Relaxed structures: Ba2CoSi2O7

In Ba2CoSi2O7, one Co atom in 4 was replaced by Ni or Cu. All runs used one cell of 48 atoms, in which the atoms and the lattice relaxed.

Ba2CoSi2O7 (P-421m), spin-polarized, relaxed in r2SCAN:
{"group": "P-42_1m", "cell": {"a": 8.228, "c": 5.413}, "sites": [["Ba", "4e", 0.1655, 0.6655, 0.4908], ["Co", "2a", 0, 0, 0], ["O", "2c", 0, 0.5, 0.8638], ["O", "4e", 0.1394, 0.3606, 0.2558], ["O", "8f", 0.0782, 0.1956, 0.8242], ["Si", "4e", 0.1364, 0.3636, 0.9597]]}

Ba2CoSi2O7 (P-421m), spin-polarized, relaxed in PBEsol:
{"group": "P-42_1m", "cell": {"a": 8.183, "c": 5.377}, "sites": [["Ba", "4e", 0.1656, 0.6656, 0.4911], ["Co", "2a", 0, 0, 0], ["O", "2c", 0, 0.5, 0.8598], ["O", "4e", 0.1389, 0.3611, 0.2598], ["O", "8f", 0.0787, 0.1934, 0.822], ["Si", "4e", 0.1372, 0.3628, 0.9605]]}

Ni substituting for Co in Ba2CoSi2O7 (P-421m), 1 in 4, spin-polarized, relaxed in r2SCAN (doubtful: the run may have ended in a false, metastable or unconverged electronic or spin state):
{"group": "I-4", "cell": {"a": 11.649, "c": 10.797}, "sites": [["Ba", "8g", 0.0838, 0.7507, 0.2534], ["Ba", "8g", 0.0847, 0.7499, 0.7557], ["Co", "2b", 0, 0, 0.5], ["Co", "4f", 0, 0.5, 0.0006], ["Ni", "2a", 0, 0, 0], ["O", "8g", 0.0573, 0.1383, 0.9171], ["O", "8g", 0.0588, 0.3628, 0.4125], ["O", "8g", 0.0591, 0.1366, 0.4118], ["O", "8g", 0.0597, 0.364, 0.9123], ["O", "8g", 0.1101, 0.2492, 0.6285], ["O", "8g", 0.1126, 0.2539, 0.1301], ["O", "8g", 0.2499, 0.2501, 0.4323], ["Si", "8g", 0.1134, 0.2496, 0.48], ["Si", "8g", 0.1142, 0.2517, 0.9817]]}

Ni substituting for Co in Ba2CoSi2O7 (P-421m), 1 in 4, spin-polarized, relaxed in PBEsol (doubtful: the run may have ended in a false, metastable or unconverged electronic or spin state):
{"group": "I-4", "cell": {"a": 11.598, "c": 10.705}, "sites": [["Ba", "8g", 0.0836, 0.7517, 0.2512], ["Ba", "8g", 0.0844, 0.7501, 0.7575], ["Co", "2b", 0, 0, 0.5], ["Co", "4f", 0, 0.5, 0.0017], ["Ni", "2a", 0, 0, 0], ["O", "8g", 0.056, 0.1357, 0.4107], ["O", "8g", 0.0564, 0.1404, 0.9177], ["O", "8g", 0.0577, 0.3636, 0.4115], ["O", "8g", 0.0597, 0.3673, 0.9116], ["O", "8g", 0.1097, 0.249, 0.6309], ["O", "8g", 0.1148, 0.2568, 0.1331], ["O", "8g", 0.2481, 0.7511, 0.5697], ["Si", "8g", 0.1119, 0.249, 0.4806], ["Si", "8g", 0.1147, 0.2538, 0.9828]]}

Cu substituting for Co in Ba2CoSi2O7 (P-421m), 1 in 4, spin-polarized, relaxed in r2SCAN:
{"group": "I-4", "cell": {"a": 11.672, "c": 10.759}, "sites": [["Ba", "8g", 0.0831, 0.7513, 0.2518], ["Ba", "8g", 0.0849, 0.7494, 0.757], ["Co", "2b", 0, 0, 0.5], ["Co", "4f", 0, 0.5, 0.0015], ["Cu", "2a", 0, 0, 0], ["O", "8g", 0.0563, 0.1405, 0.9228], ["O", "8g", 0.059, 0.3623, 0.4128], ["O", "8g", 0.059, 0.1363, 0.4114], ["O", "8g", 0.0611, 0.3654, 0.9123], ["O", "8g", 0.1095, 0.2483, 0.6292], ["O", "8g", 0.1148, 0.258, 0.1324], ["O", "8g", 0.2494, 0.7504, 0.5673], ["Si", "8g", 0.1131, 0.249, 0.4802], ["Si", "8g", 0.1152, 0.254, 0.9836]]}

Cu substituting for Co in Ba2CoSi2O7 (P-421m), 1 in 4, spin-polarized, relaxed in PBEsol:
{"group": "I-4", "cell": {"a": 11.597, "c": 10.711}, "sites": [["Ba", "8g", 0.0839, 0.7505, 0.7597], ["Ba", "8g", 0.0842, 0.7526, 0.249], ["Co", "2b", 0, 0, 0.5], ["Co", "4f", 0, 0.5, 0.0031], ["Cu", "2a", 0, 0, 0], ["O", "8g", 0.0525, 0.1359, 0.4113], ["O", "8g", 0.0581, 0.3639, 0.4112], ["O", "8g", 0.0599, 0.3689, 0.9122], ["O", "8g", 0.06, 0.1418, 0.9152], ["O", "8g", 0.1086, 0.2493, 0.6309], ["O", "8g", 0.1155, 0.2575, 0.1325], ["O", "8g", 0.2443, 0.7528, 0.5697], ["Si", "8g", 0.1106, 0.2485, 0.4808], ["Si", "8g", 0.1159, 0.2549, 0.9822]]}
